Trigonal Al7N5P2 from first principles

Al7N5P2 was built from B7N5P2 (R3m; itself made from BN by substitution) by replacing B by Al.

How was it computed?
We optimised the atoms and lattice with plane-wave r2SCAN in VASP, keeping the symmetry. For comparison we relaxed it with PBEsol (VASP) and the machine-learned potential PET-OMat-S.

Computing times, on virtual CPUs of a shared AMD EPYC server
Method | k-points | One run
r2SCAN (VASP) | 11×11×11 | 4.8 min on 8 CPUs
PBEsol (VASP) | 11×11×11 | 4.4 min on 6 CPUs
PET-OMat-S | n/a | under 1 s on 1 CPU
One run is the wall time to compute the 14-atom cell from scratch, at fixed geometry with those k-points, plus any analysis of its bands, orbitals and charges, which differs between methods.

The formation energy's elemental references include orthorhombic P. The density of states is a broadened average over interpolated bands, and can be 20% or more from the value at the Fermi level itself.

Where are the atoms?
{"space_group": "R3m (No. 160, hexagonal axes)", "abc_angstrom": [3.262, 3.262, 57.989], "angles": [90, 90, 120], "sites": [["Al", "3a", 0, 0, 0.0004], ["Al", "3a", 0, 0, 0.2911], ["Al", "3a", 0, 0, 0.582], ["Al", "3a", 0, 0, 0.855], ["Al", "3a", 0, 0, 0.146], ["Al", "3a", 0, 0, 0.419], ["Al", "3a", 0, 0, 0.7097], ["N", "3a", 0, 0, 0.3237], ["N", "3a", 0, 0, 0.6145], ["N", "3a", 0, 0, 0.1786], ["N", "3a", 0, 0, 0.7425], ["N", "3a", 0, 0, 0.0331], ["P", "3a", 0, 0, 0.8952], ["P", "3a", 0, 0, 0.4593]]}

What does the calculation predict?
Method | Formation energy (eV/atom) | Volume per atom (Å³) | Bulk modulus (GPa) | Density of states within 0.4 eV of E_F (states/eV per atom)
r2SCAN | −1.102 | 12.73 | n/a | 0.09
PBEsol | −0.973 | 12.73 | n/a | 0.12
PET-OMat-S | −0.954 | 12.95 | 135 | n/a

It has no band gap in r2SCAN.

What is known of its stability?
At 0 K, PET-OMat-S finds no imaginary vibration in a supercell of 56 atoms.